Relaxed structures: SnGeTe2

A second layer was laid on a sheet of SnGeTe2, in different stackings. The atoms and the in-plane lattice relaxed, and the threefold axis kept the layers from sliding.

A sheet of SnGeTe2, relaxed in r2SCAN+rVV10 (VASP):
4
Lattice="4.1208 0 0 -2.0604 3.5687 0 0 0 18.3396" pbc="T T F"
Sn 0 0 6.436
Te 0 2.379 8.129
Ge 2.06 1.19 10.49
Te 0 0 11.917

A sheet of SnGeTe2, relaxed in rev-vdW-DF2 (VASP):
4
Lattice="4.1476 0 0 -2.0738 3.5919 0 0 0 18.3396" pbc="T T F"
Sn 0 0 6.45
Te 0 2.395 8.166
Ge 2.074 1.197 10.456
Te 0 0 11.9

A sheet of SnGeTe2, two layers, parallel, Sn over Te, relaxed in r2SCAN+rVV10 (VASP):
8
Lattice="4.1207 0 0 -2.0603 3.5686 0 0 0 27.5963" pbc="T T F"
Sn 0 2.379 6.292
Te 2.06 1.19 7.99
Ge 0 0 10.336
Te 0 2.379 11.768
Sn 0 2.379 15.839
Te 2.06 1.19 17.542
Ge 0 0 19.865
Te 0 2.379 21.294

A sheet of SnGeTe2, two layers, parallel, Sn over Te, relaxed in rev-vdW-DF2 (VASP):
8
Lattice="4.1455 0 0 -2.0727 3.5901 0 0 0 27.5963" pbc="T T F"
Sn 0 2.393 6.381
Te 2.073 1.197 8.105
Ge 0 0 10.394
Te 0 2.393 11.848
Sn 0 2.393 15.75
Te 2.073 1.197 17.48
Ge 0 0 19.759
Te 0 2.393 21.208

A sheet of SnGeTe2, two layers, parallel, Sn over a deeper Te, relaxed in r2SCAN+rVV10 (VASP):
8
Lattice="4.171 0 0 -2.0855 3.6122 0 0 0 26.8963" pbc="T T F"
Sn 0 2.408 6.767
Te 2.085 1.204 8.455
Ge 0 0 10.736
Te 0 2.408 12.157
Sn 2.085 1.204 14.759
Te 0 0 16.423
Ge 0 2.408 18.709
Te 2.085 1.204 20.12

A sheet of SnGeTe2, two layers, parallel, Sn over a deeper Te, relaxed in rev-vdW-DF2 (VASP):
8
Lattice="4.2003 0 0 -2.1002 3.6376 0 0 0 26.8963" pbc="T T F"
Sn 0 2.425 6.816
Te 2.1 1.213 8.528
Ge 0 0 10.751
Te 0 2.425 12.196
Sn 2.1 1.213 14.716
Te 0 0 16.403
Ge 0 2.425 18.643
Te 2.1 1.213 20.072

A sheet of SnGeTe2, two layers, turned 180°, Sn over Ge, relaxed in r2SCAN+rVV10 (VASP):
8
Lattice="4.1329 0 0 -2.0665 3.5792 0 0 0 26.8963" pbc="T T F"
Sn 0 2.386 6.505
Te 2.066 1.193 8.207
Ge 0 0 10.526
Te 0 2.386 11.969
Sn 0 0 14.938
Te 2.066 1.193 16.634
Ge 0 2.386 18.958
Te 0 0 20.387

A sheet of SnGeTe2, two layers, turned 180°, Sn over Ge, relaxed in rev-vdW-DF2 (VASP):
8
Lattice="4.1619 0 0 -2.081 3.6043 0 0 0 26.8963" pbc="T T F"
Sn 0 2.403 6.594
Te 2.081 1.201 8.324
Ge 0 0 10.582
Te 0 2.403 12.054
Sn 0 0 14.852
Te 2.081 1.201 16.572
Ge 0 2.403 18.849
Te 0 0 20.298

A sheet of SnGeTe2, two layers, turned 180°, Sn over a deeper Te, relaxed in r2SCAN+rVV10 (VASP):
8
Lattice="4.1351 0 0 -2.0676 3.5811 0 0 0 26.8963" pbc="T T F"
Sn 0 2.387 6.515
Te 2.068 1.194 8.212
Ge 0 0 10.526
Te 0 2.387 11.958
Sn 2.068 1.194 14.936
Te 0 2.387 16.634
Ge 0 0 18.958
Te 2.068 1.194 20.386

A sheet of SnGeTe2, two layers, turned 180°, Sn over a deeper Te, relaxed in rev-vdW-DF2 (VASP):
8
Lattice="4.1634 0 0 -2.0817 3.6056 0 0 0 26.8963" pbc="T T F"
Sn 0 2.404 6.614
Te 2.082 1.202 8.338
Ge 0 0 10.588
Te 0 2.404 12.046
Sn 2.082 1.202 14.843
Te 0 2.404 16.57
Ge 0 0 18.839
Te 2.082 1.202 20.287
